Relaxed structures: VCu

In VCu, every Cu atom was replaced by Fe, Rh, Ir or Pt. Each began in the structure of VCu, and the atoms and the lattice relaxed within its symmetry.

VCu (P4/mmm), relaxed in PBEsol:
{"group": "P4/mmm", "cell": {"a": 2.45, "c": 4.012}, "sites": [["Cu", "1d", 0.5, 0.5, 0.5], ["V", "1a", 0, 0, 0]]}

VCu (P4/mmm), relaxed in r2SCAN:
{"group": "P4/mmm", "cell": {"a": 2.491, "c": 3.959}, "sites": [["Cu", "1d", 0.5, 0.5, 0.5], ["V", "1a", 0, 0, 0]]}

VCu (P4/mmm), relaxed in HSE06:
{"group": "P4/mmm", "cell": {"a": 2.441, "c": 4.138}, "sites": [["Cu", "1d", 0.5, 0.5, 0.5], ["V", "1a", 0, 0, 0]]}

VFe (P4/mmm), spin-polarized, relaxed in PBEsol:
{"group": "P4/mmm", "cell": {"a": 2.445, "c": 3.923}, "sites": [["Fe", "1d", 0.5, 0.5, 0.5], ["V", "1a", 0, 0, 0]]}

VFe (P4/mmm), spin-polarized, relaxed in r2SCAN (doubtful):
{"group": "P4/mmm", "cell": {"a": 2.449, "c": 4.125}, "sites": [["Fe", "1d", 0.5, 0.5, 0.5], ["V", "1a", 0, 0, 0]]}

VIr (P4/mmm), relaxed in PBEsol:
{"group": "P4/mmm", "cell": {"a": 2.718, "c": 3.64}, "sites": [["Ir", "1d", 0.5, 0.5, 0.5], ["V", "1a", 0, 0, 0]]}

VIr (P4/mmm), relaxed in HSE06:
{"group": "P4/mmm", "cell": {"a": 2.726, "c": 3.618}, "sites": [["Ir", "1d", 0.5, 0.5, 0.5], ["V", "1a", 0, 0, 0]]}

VPt (P4/mmm), relaxed in PBEsol:
{"group": "P4/mmm", "cell": {"a": 2.671, "c": 3.861}, "sites": [["Pt", "1d", 0.5, 0.5, 0.5], ["V", "1a", 0, 0, 0]]}

VPt (P4/mmm), relaxed in HSE06:
{"group": "P4/mmm", "cell": {"a": 2.664, "c": 3.894}, "sites": [["Pt", "1d", 0.5, 0.5, 0.5], ["V", "1a", 0, 0, 0]]}

VIr (P4/mmm), held on the lattice of VCu, relaxed in PBEsol:
{"group": "P4/mmm", "cell": {"a": 2.45, "c": 4.013}, "sites": [["Ir", "1d", 0.5, 0.5, 0.5], ["V", "1a", 0, 0, 0]]}

VIr (P4/mmm), held on the lattice of VCu, relaxed in r2SCAN:
{"group": "P4/mmm", "cell": {"a": 2.49, "c": 3.96}, "sites": [["Ir", "1d", 0.5, 0.5, 0.5], ["V", "1a", 0, 0, 0]]}

VIr (P4/mmm), held on the lattice of VCu, relaxed in HSE06:
{"group": "P4/mmm", "cell": {"a": 2.442, "c": 4.137}, "sites": [["Ir", "1d", 0.5, 0.5, 0.5], ["V", "1a", 0, 0, 0]]}
